Relaxed structures: Pb2MnReO6

In Pb2MnReO6, every Pb atom was replaced by Ge, Sr, Cd or Sn. Each began in the structure of Pb2MnReO6, and the atoms and the lattice relaxed within its symmetry.

Pb2MnReO6 (Fm-3m), spin-polarized, unstable to distortion according to a learned potential, relaxed in PBEsol (VASP) (doubtful):
{"group": "Fm-3m", "cell": {"a": 7.872}, "sites": [["Mn", "4a", 0, 0, 0], ["O", "24e", 0, 0, 0.2516], ["Pb", "8c", 0.25, 0.25, 0.25], ["Re", "4b", 0, 0, 0.5]]}

Ge2MnReO6 (Fm-3m), spin-polarized, unstable to distortion according to a learned potential, relaxed in r2SCAN (VASP) (doubtful):
{"group": "Fm-3m", "cell": {"a": 7.744}, "sites": [["Ge", "8c", 0.25, 0.25, 0.25], ["Mn", "4a", 0, 0, 0], ["O", "24e", 0, 0, 0.2495], ["Re", "4b", 0, 0, 0.5]]}

Sr2MnReO6 (Fm-3m), spin-polarized, unstable to distortion according to a learned potential, relaxed in PBEsol (VASP) (doubtful):
{"group": "Fm-3m", "cell": {"a": 7.787}, "sites": [["Mn", "4a", 0, 0, 0], ["O", "24e", 0, 0, 0.2489], ["Re", "4b", 0, 0, 0.5], ["Sr", "8c", 0.25, 0.25, 0.25]]}

Cd2MnReO6 (Fm-3m), spin-polarized, unstable to distortion according to a learned potential, relaxed in r2SCAN (VASP) (doubtful):
{"group": "Fm-3m", "cell": {"a": 7.773}, "sites": [["Cd", "8c", 0.25, 0.25, 0.25], ["Mn", "4a", 0, 0, 0], ["O", "24e", 0, 0, 0.2526], ["Re", "4b", 0, 0, 0.5]]}

Sn2MnReO6 (Fm-3m), spin-polarized, unstable to distortion according to a learned potential, relaxed in r2SCAN (VASP) (doubtful):
{"group": "Fm-3m", "cell": {"a": 7.974}, "sites": [["Mn", "4a", 0, 0, 0], ["O", "24e", 0, 0, 0.2582], ["Re", "4b", 0, 0, 0.5], ["Sn", "8c", 0.25, 0.25, 0.25]]}

Sn2MnReO6 (Fm-3m), held on the lattice of Pb2MnReO6, spin-polarized, relaxed in PBEsol (VASP) (doubtful):
{"group": "Fm-3m", "cell": {"a": 7.872}, "sites": [["Mn", "4a", 0, 0, 0], ["O", "24e", 0, 0, 0.2519], ["Re", "4b", 0, 0, 0.5], ["Sn", "8c", 0.25, 0.25, 0.25]]}

Sn2MnReO6 (Fm-3m), held on the lattice of Pb2MnReO6, spin-polarized, relaxed in r2SCAN (VASP) (doubtful):
{"group": "Fm-3m", "cell": {"a": 8.031}, "sites": [["Mn", "4a", 0, 0, 0], ["O", "24e", 0, 0, 0.2603], ["Re", "4b", 0, 0, 0.5], ["Sn", "8c", 0.25, 0.25, 0.25]]}
